BaZn2F6 (P-3m1)

BaZn2F6 was built from BaCa2F6 (P-3m1; itself made from CaF2 by substitution) by rearranging the Ca and Ba atoms into a pattern of space group P3m1, then replacing Ca by Zn.

Structure relaxed by PBEsol in the program VASP. Also run on that structure: the hybrid HSE06@PBE (GPAW).

Computing times, on virtual CPUs of a shared server
Method | k-points | One run
PBEsol (VASP) | 6×6×1 | not given
GLLB-SC (GPAW) | 6×6×1 | 2.1 min on 2 CPUs
r2SCAN (VASP) | 6×6×1 | not given
HSE06@PBE (GPAW) | 3×3×1 | 97 s on 4 CPUs
One run is the wall time to compute the 18-atom cell from scratch, at fixed geometry with those k-points, plus any analysis of its bands, orbitals and charges, which differs between methods.

A machine-learned potential finds that this structure, once disturbed, distorts and gains at least 109 meV per atom. The HSE06@PBE k-mesh misses a band edge, which was reached by a step of 0.10 eV along the PBEsol bands.

Band gap (eV): PBEsol gives 3.64, HSE06@PBE gives 6.06
Formation energy (eV/atom): PBEsol gives −2.659
Volume per atom (Å³): PBEsol gives 13.69
Harmonic-mean electron mass (m_e): PBEsol gives 0.608

In PBEsol the gap is indirect; the valence edge is mainly F p and Zn d. GLLB-SC in the program GPAW disagrees on the harmonic-mean electron mass, giving 0.852 m_e.

At 0 K, the machine-learned potential PET-MAD-S 1.6+D3(BJ) finds it unstable, with imaginary vibration at the zone centre (down to 141i cm⁻¹).

The crystal is trigonal (P-3m1). Its primitive cell in POSCAR format:
BaZn2F6
1.0
-2.0197 3.4983 0
-2.0197 -3.4983 0
0 0 17.4411
F Zn Ba
12 4 2
Direct
0.6667 0.3333 0.0651
0.6667 0.3333 0.4908
0.3333 0.6667 0.4089
0.3333 0.6667 0.9871
0.3333 0.6667 0.2049
0.3333 0.6667 0.7165
0 0 0.1285
0 0 0.6169
0 0 0.3462
0 0 0.9244
0.6667 0.3333 0.2682
0.6667 0.3333 0.8425
0.6667 0.3333 0.3772
0.6667 0.3333 0.9562
0.3333 0.6667 0.0962
0 0 0.2371
0.3333 0.6667 0.5557
0 0 0.7777